Relaxed structures: PtTa2Te6

Hydrostatic pressure was applied to PtTa2Te6. The atoms and the lattice relaxed at each pressure.

PtTa2Te6 (C2/m), relaxed in r2SCAN+D3(BJ) (VASP):
{"group": "C2/m", "cell": {"a": 17.235, "b": 3.64, "c": 8.078, "beta": 105.77}, "sites": [["Pt", "2a", 0, 0, 0], ["Ta", "4i", 0.1864, 0.5, 0.3825], ["Te", "4i", 0.0139, 0.5, 0.2477], ["Te", "4i", 0.1519, 0, 0.6125], ["Te", "4i", 0.1622, 0, 0.1018]]}

PtTa2Te6 (C2/m), relaxed in rev-vdW-DF2 (VASP):
{"group": "C2/m", "cell": {"a": 17.334, "b": 3.619, "c": 8.07, "beta": 105.7}, "sites": [["Pt", "2a", 0, 0, 0], ["Ta", "4i", 0.1872, 0.5, 0.3845], ["Te", "4i", 0.0152, 0.5, 0.2533], ["Te", "4i", 0.1516, 0, 0.6169], ["Te", "4i", 0.1623, 0, 0.1006]]}

PtTa2Te6 (C2/m), at 0.5 GPa, relaxed in r2SCAN+D3(BJ) (VASP):
{"group": "C2/m", "cell": {"a": 17.154, "b": 3.624, "c": 8.033, "beta": 105.46}, "sites": [["Pt", "2a", 0, 0, 0], ["Ta", "4i", 0.1865, 0.5, 0.3828], ["Te", "4i", 0.0138, 0.5, 0.2493], ["Te", "4i", 0.1514, 0, 0.6142], ["Te", "4i", 0.1625, 0, 0.1006]]}

PtTa2Te6 (C2/m), at 0.5 GPa, relaxed in rev-vdW-DF2 (VASP):
{"group": "C2/m", "cell": {"a": 17.25, "b": 3.608, "c": 8.021, "beta": 105.39}, "sites": [["Pt", "2a", 0, 0, 0], ["Ta", "4i", 0.1873, 0.5, 0.3845], ["Te", "4i", 0.0151, 0.5, 0.2548], ["Te", "4i", 0.1511, 0, 0.6184], ["Te", "4i", 0.1628, 0, 0.0992]]}

PtTa2Te6 (C2/m), at 1 GPa, relaxed in r2SCAN+D3(BJ) (VASP):
{"group": "C2/m", "cell": {"a": 17.085, "b": 3.612, "c": 7.994, "beta": 105.24}, "sites": [["Pt", "2a", 0, 0, 0], ["Ta", "4i", 0.1866, 0.5, 0.3828], ["Te", "4i", 0.0137, 0.5, 0.2506], ["Te", "4i", 0.1509, 0, 0.6152], ["Te", "4i", 0.1629, 0, 0.0993]]}

PtTa2Te6 (C2/m), at 1 GPa, relaxed in rev-vdW-DF2 (VASP):
{"group": "C2/m", "cell": {"a": 17.175, "b": 3.597, "c": 7.979, "beta": 105.15}, "sites": [["Pt", "2a", 0, 0, 0], ["Ta", "4i", 0.1874, 0.5, 0.3844], ["Te", "4i", 0.0149, 0.5, 0.2561], ["Te", "4i", 0.1506, 0, 0.6194], ["Te", "4i", 0.1632, 0, 0.0979]]}

PtTa2Te6 (C2/m), at 2 GPa, relaxed in r2SCAN+D3(BJ) (VASP):
{"group": "C2/m", "cell": {"a": 16.962, "b": 3.59, "c": 7.925, "beta": 104.83}, "sites": [["Pt", "2a", 0, 0, 0], ["Ta", "4i", 0.1868, 0.5, 0.3829], ["Te", "4i", 0.0135, 0.5, 0.2529], ["Te", "4i", 0.1502, 0, 0.6173], ["Te", "4i", 0.1635, 0, 0.0973]]}

PtTa2Te6 (C2/m), at 2 GPa, relaxed in rev-vdW-DF2 (VASP):
{"group": "C2/m", "cell": {"a": 17.045, "b": 3.577, "c": 7.91, "beta": 104.75}, "sites": [["Pt", "2a", 0, 0, 0], ["Ta", "4i", 0.1875, 0.5, 0.3842], ["Te", "4i", 0.0147, 0.5, 0.2583], ["Te", "4i", 0.1498, 0, 0.6212], ["Te", "4i", 0.1639, 0, 0.0958]]}
